V2TaTiC4 (P2/m)

V2TaTiC4 was built from VTaC2 (R-3m; itself made from TaC by substitution) by making a 1 + 1 superlattice of Ta and Ti (11-20) planes ({110} on the underlying cubic axes).

How was it computed?
The geometry is from PBE (our DFT code, 420 eV cutoff) under symmetry constraints. Values from the machine-learned potential SevenNet-l3i5 follow a separate relaxation.

Computing times, on virtual CPUs of a shared Intel Xeon (Granite Rapids) server
Method | k-points | One run
PBE (our DFT code) | 12×8×8 | 1.7 min on 1 CPU
LAK (VASP) | 12×8×8 | not given
SevenNet-l3i5 | n/a | under 1 s on 1 CPU
One run is the wall time to compute the 8-atom cell from scratch, at fixed geometry with those k-points, plus any analysis of its bands, orbitals and charges, which differs between methods.

The density of states is a broadened average over interpolated bands, and can be 20% or more from the value at the Fermi level itself. The formation energy's elemental references include diamond-cubic C. A review of the runs doubts the density of states, as the average over energy may be far from the value at the Fermi level itself, and can even change the other way.

What does the calculation predict?
Property | PBE | SevenNet-l3i5
Formation energy (eV/atom) | −0.645 | −0.630
Volume per atom (Å³) | 9.85 | 9.88
Bulk modulus (GPa) | n/a | 292
Density of states within 0.4 eV of E_F (states/eV per atom) | 0.43 | n/a

It has no band gap in PBE, and the states at the Fermi level are mainly V d.

What is known of its stability?
At 0 K, PBE finds no imaginary vibration at the zone centre.

Where are the atoms?
data_V2TaTiC4
_symmetry_space_group_name_H-M 'P2/m'
_symmetry_Int_Tables_number 10
_cell_length_a 5.245
_cell_length_b 3.036
_cell_length_c 5.251
_cell_angle_alpha 90
_cell_angle_beta 109.5
_cell_angle_gamma 90
loop_
_atom_site_label
_atom_site_fract_x
_atom_site_fract_y
_atom_site_fract_z
C1 0.7382 0 0.2432
C2 0.26 0.5 0.2508
V1 0.5 0 0.5
V2 0.5 0.5 0
Ti1 0 0 0
Ta1 0 0.5 0.5